Relaxed structures: HfIrGe

Films of HfIrGe with (100) faces were cut to different thicknesses. Each has the bulk's composition, and bare surfaces. The in-plane lattice was held at the bulk's, and all atoms relaxed.

The (100) surface of HfIrGe (Pnma), 6.5 Å film, relaxed in r2SCAN:
12
Lattice="4.022 0 0 0 7.5296 0 0 0 19.1753" pbc="T T F"
Hf 1.006 6.217 6.897
Ge 3.017 4.514 7.049
Ir 1.006 3.446 7.827
Ge 1.006 1.037 8.148
Ir 3.017 7.049 8.488
Hf 3.017 2.433 9.378
Hf 1.006 5.097 9.798
Ir 1.006 0.481 10.687
Ge 3.017 6.493 11.027
Ir 3.017 4.083 11.348
Ge 1.006 3.016 12.126
Hf 3.017 1.313 12.278

The (100) surface of HfIrGe (Pnma), 6.5 Å film, relaxed in PBEsol:
12
Lattice="4.0085 0 0 0 7.4971 0 0 0 19.1753" pbc="T T F"
Hf 1.002 6.187 6.908
Ge 3.006 4.499 7.077
Ir 1.002 3.424 7.838
Ge 1.002 1.024 8.145
Ir 3.006 7.017 8.499
Hf 3.006 2.415 9.386
Hf 1.002 5.082 9.79
Ir 1.002 0.48 10.676
Ge 3.006 6.473 11.03
Ir 3.006 4.073 11.337
Ge 1.002 2.998 12.099
Hf 3.006 1.31 12.267

The (100) surface of HfIrGe (Pnma), 9.7 Å film, relaxed in r2SCAN:
18
Lattice="4.022 0 0 0 7.5296 0 0 0 22.4093" pbc="T T F"
Hf 1.006 6.179 6.87
Ge 3.017 4.472 7.074
Ge 1.006 1.034 7.941
Ir 1.006 3.428 7.868
Ir 3.017 7.026 8.483
Hf 3.017 2.337 9.408
Hf 1.006 5.115 9.769
Ir 1.006 0.473 10.747
Ge 3.017 6.605 10.931
Ge 1.006 2.84 11.478
Ir 3.017 4.238 11.662
Hf 3.017 1.35 12.64
Hf 1.006 6.102 13.002
Ir 1.006 3.261 13.926
Ge 3.017 4.798 14.468
Ir 3.017 7.193 14.541
Ge 1.006 0.707 15.335
Hf 3.017 2.414 15.54

The (100) surface of HfIrGe (Pnma), 9.7 Å film, relaxed in PBEsol:
18
Lattice="4.0085 0 0 0 7.4971 0 0 0 22.4093" pbc="T T F"
Hf 1.002 6.14 6.891
Ge 3.006 4.443 7.084
Ir 1.002 3.416 7.894
Ge 1.002 1.017 7.992
Ir 3.006 6.997 8.51
Hf 3.006 2.338 9.415
Hf 1.002 5.107 9.783
Ir 1.002 0.473 10.708
Ge 3.006 6.579 10.968
Ge 1.002 2.831 11.442
Ir 3.006 4.221 11.701
Hf 3.006 1.359 12.627
Hf 1.002 6.087 12.995
Ir 1.002 3.249 13.899
Ge 3.006 4.765 14.418
Ir 3.006 7.164 14.516
Ge 1.002 0.695 15.325
Hf 3.006 2.392 15.518

The (100) surface of HfIrGe (Pnma), 12.9 Å film, relaxed in r2SCAN:
24
Lattice="4.022 0 0 0 7.5296 0 0 0 25.6433" pbc="T T F"
Hf 1.006 6.158 6.858
Ge 3.017 4.462 7.093
Ge 1.006 1.009 7.942
Ir 1.006 3.421 7.859
Ir 3.017 6.984 8.515
Hf 3.017 2.308 9.385
Hf 1.006 5.139 9.76
Ir 1.006 0.505 10.631
Ge 3.017 6.648 11.023
Ge 1.006 2.821 11.413
Ir 3.017 4.23 11.735
Hf 3.017 1.359 12.697
Hf 1.006 6.17 12.947
Ir 1.006 3.299 13.909
Ge 3.017 4.708 14.23
Ge 1.006 0.881 14.62
Ir 3.017 7.024 15.012
Hf 3.017 2.391 15.883
Hf 1.006 5.221 16.258
Ir 1.006 0.545 17.129
Ge 3.017 6.52 17.701
Ir 3.017 4.109 17.785
Ge 1.006 3.067 18.55
Hf 3.017 1.372 18.786

The (100) surface of HfIrGe (Pnma), 12.9 Å film, relaxed in PBEsol:
24
Lattice="4.0085 0 0 0 7.4971 0 0 0 25.6433" pbc="T T F"
Hf 1.002 6.117 6.883
Ge 3.006 4.445 7.148
Ir 1.002 3.394 7.894
Ge 1.002 0.986 7.978
Ir 3.006 6.953 8.551
Hf 3.006 2.299 9.405
Hf 1.002 5.125 9.781
Ir 1.002 0.49 10.619
Ge 3.006 6.615 11.059
Ge 1.002 2.805 11.401
Ir 3.006 4.203 11.758
Hf 3.006 1.359 12.69
Hf 1.002 6.138 12.954
Ir 1.002 3.294 13.886
Ge 3.006 4.692 14.242
Ge 1.002 0.882 14.584
Ir 3.006 7.007 15.024
Hf 3.006 2.372 15.862
Hf 1.002 5.198 16.238
Ir 1.002 0.544 17.093
Ir 3.006 4.103 17.749
Ge 3.006 6.511 17.665
Ge 1.002 3.052 18.495
Hf 3.006 1.38 18.761
